RhNi5Al6 (P4/mmm)

RhNi5Al6 was built from RhCo5Al6 (P4/mmm; itself made from CoAl by substitution) by replacing Co by Ni.

The geometry is from PBEsol (VASP, 450 eV cutoff) under symmetry constraints. Values from the machine-learned potential MACE-MPA-0 follow a separate relaxation.

Computing times, on virtual CPUs of a shared server
Method | k-points | Work | Runs | Total CPU time
PBEsol (VASP) | 12×12×2 | 5 cells of 12 atoms, relaxed | 29 | 98 min
r2SCAN (VASP) | 12×12×2 | 5 cells of 12 atoms, relaxed | 18 | 6.2 h
MACE-MPA-0 | n/a | 5 cells of 12 atoms, relaxed, some with phonons and elastic constants | 195 | 2.1 min
This crystal was computed as one of a series. A total includes any relaxation, mostly from another method's geometry, and further runs for band edges, spin states, other properties or references, whose cells and meshes can differ.

The properties listed below are for a state with no moment on Ni. The density of states is a broadened average over interpolated bands, and can be 20% or more from the value at the Fermi level itself.

{"space_group": "P4/mmm (No. 123)", "abc_angstrom": [2.885, 2.885, 17.278], "angles": [90, 90, 90], "sites": [["Al", "2g", 0, 0, 0.4179], ["Al", "2g", 0, 0, 0.2538], ["Al", "2g", 0, 0, 0.0894], ["Ni", "2h", 0.5, 0.5, 0.336], ["Ni", "2h", 0.5, 0.5, 0.1714], ["Ni", "1d", 0.5, 0.5, 0.5], ["Rh", "1c", 0.5, 0.5, 0]]}

At 0 K, MACE-MPA-0 finds no imaginary vibration in a supercell of 48 atoms.

Formation energy (eV/atom): PBEsol gives −0.743, MACE-MPA-0 gives −0.726
Volume per atom (Å³): PBEsol gives 11.99, MACE-MPA-0 gives 12.27
Bulk modulus (GPa): MACE-MPA-0 gives 176
Density of states within 0.4 eV of E_F (states/eV per atom): PBEsol gives 0.41

It has no band gap in PBEsol, and the states at the Fermi level are mainly Ni d.